Crystal record: SrPtGa3 (I4mm)

This crystal was modelled from BaPtGa3 (I4mm) by replacing Ba by Sr.

How was it computed?
We optimised the atoms and lattice with plane-wave r2SCAN in our DFT code, keeping the symmetry. For comparison we relaxed it with PBEsol (our DFT code).

Computing times, on virtual CPUs of a shared AMD EPYC server
Method | k-points | One run
r2SCAN (our DFT code) | 8×8×8 | 77 s on 1 CPU
PBEsol (our DFT code) | 8×8×8 | 42 s on 1 CPU
r2SCAN+SOC (our DFT code) | 8×8×8 | 2.3 min on 6 CPUs
HSE06 (our DFT code) | 7×7×7 | 64 s on 4 CPUs
HSE12s (our DFT code) | 7×7×7 | 78 s on 4 CPUs
One run is the wall time to compute the 5-atom cell from scratch, at fixed geometry with those k-points, plus any analysis of its bands, orbitals and charges, which differs between methods.

The plasma energy is the unscreened one, from the bands' slopes on the Fermi surface, which was sampled on a fine grid of its own, and not on the k-mesh. It is not the plasmon's energy, which is shifted by transitions between bands. Among metals that have been measured, Drude fits to optical data mostly come within 10% of such values for simple and noble metals. They are up to about 40% lower for transition metals and their compounds, and lower still for strongly correlated ones. The mean over directions is a root mean square. Spin-orbit coupling can matter with Pt: in tests on metals with 5d elements, it lowered the plasma energy by 5% typically and 17% at most. The resistivity is only the part that phonons cause in a perfect, ordered crystal, by the Boltzmann equation with harmonic phonons and no thermal expansion. In tests, half of 74 compounds measured 1.1 to 2 times r2SCAN's value, or 1.2 to 2.1 times PBEsol's, in part from their defects. A quarter measured more, carbides often several times as much, and a few about a third less than was computed. Spin-orbit coupling is left out, and can matter with Pt: in tests with Ta, W, Re, Ir and Pt, leaving it out put the resistivity 4 to 36% low. The mean over directions is the inverse of the mean conductivity, and is near a polycrystal's value.

Where are the atoms?
data_SrPtGa3
_symmetry_space_group_name_H-M 'I4mm'
_symmetry_Int_Tables_number 107
_cell_length_a 4.389
_cell_length_b 4.389
_cell_length_c 10.63
_cell_angle_alpha 90
_cell_angle_beta 90
_cell_angle_gamma 90
loop_
_atom_site_label
_atom_site_fract_x
_atom_site_fract_y
_atom_site_fract_z
Ga1 0 0 0.3965
Ga2 0 0.5 0.2494
Sr1 0 0 0.9997
Pt1 0 0 0.6312

What does the calculation predict?
Property | r2SCAN | PBEsol
Formation energy (eV/atom) | −0.740 | −0.684
Volume per atom (Å³) | 20.48 | 20.11
Resistivity from phonons at 300 K (mean over directions), in μΩ cm | 18.4 | 18.9
Drude plasma energy (mean over directions), in eV | 5.63 | 5.56

It has no band gap in r2SCAN. It has none in HSE06 or HSE12s either. VdW-DF2 in the program VASP disagrees on the volume per atom, giving 23.43 Å³.

What is known of its stability?
At 0 K, r2SCAN finds no imaginary vibration in a supercell of 135 atoms.